Relaxed structures: HfZrSi2

A uniaxial stress strained HfZrSi2 along [001]. Positive strain is tensile. Indices refer to the conventional cell of the ordered crystal (P21/c). The atoms and the rest of the lattice relaxed, so that the only stress is the imposed one.

HfZrSi2 (P21/c), -3% uniaxial strain along [001], relaxed in PBEsol:
{"group": "P2_1/c", "cell": {"a": 6.49, "b": 6.951, "c": 6.259, "beta": 108.25}, "sites": [["Hf", "4e", 0.1893, 0.678, 0.063], ["Si", "4e", 0.054, 0.0422, 0.1959], ["Si", "4e", 0.4446, 0.5422, 0.8052], ["Zr", "4e", 0.3106, 0.1776, 0.9367]]}

HfZrSi2 (P21/c), -1.5% uniaxial strain along [001], relaxed in PBEsol:
{"group": "P2_1/c", "cell": {"a": 6.471, "b": 6.915, "c": 6.356, "beta": 108.42}, "sites": [["Hf", "4e", 0.1885, 0.6768, 0.0624], ["Si", "4e", 0.0543, 0.0426, 0.1954], ["Si", "4e", 0.4443, 0.5426, 0.8056], ["Zr", "4e", 0.3113, 0.1765, 0.9373]]}

HfZrSi2 (P21/c), +1.5% uniaxial strain along [001], relaxed in PBEsol:
{"group": "P2_1/c", "cell": {"a": 6.434, "b": 6.853, "c": 6.549, "beta": 108.71}, "sites": [["Hf", "4e", 0.1873, 0.675, 0.0614], ["Si", "4e", 0.0549, 0.0431, 0.1951], ["Si", "4e", 0.4437, 0.5431, 0.8059], ["Zr", "4e", 0.3124, 0.1749, 0.9384]]}

HfZrSi2 (P21/c), +3% uniaxial strain along [001], relaxed in PBEsol:
{"group": "P2_1/c", "cell": {"a": 6.417, "b": 6.826, "c": 6.646, "beta": 108.83}, "sites": [["Hf", "4e", 0.1868, 0.6744, 0.0608], ["Si", "4e", 0.0551, 0.0433, 0.1953], ["Si", "4e", 0.4435, 0.5434, 0.8058], ["Zr", "4e", 0.3129, 0.1743, 0.939]]}

HfZrSi2 (P21/c), +3% uniaxial strain along [001], other dimensions held, relaxed in PBEsol:
{"group": "P2_1/c", "cell": {"a": 6.472, "b": 6.882, "c": 6.646, "beta": 109.09}, "sites": [["Hf", "4e", 0.1869, 0.6745, 0.0612], ["Si", "4e", 0.0551, 0.0434, 0.1953], ["Si", "4e", 0.4435, 0.5434, 0.8058], ["Zr", "4e", 0.3128, 0.1744, 0.9386]]}
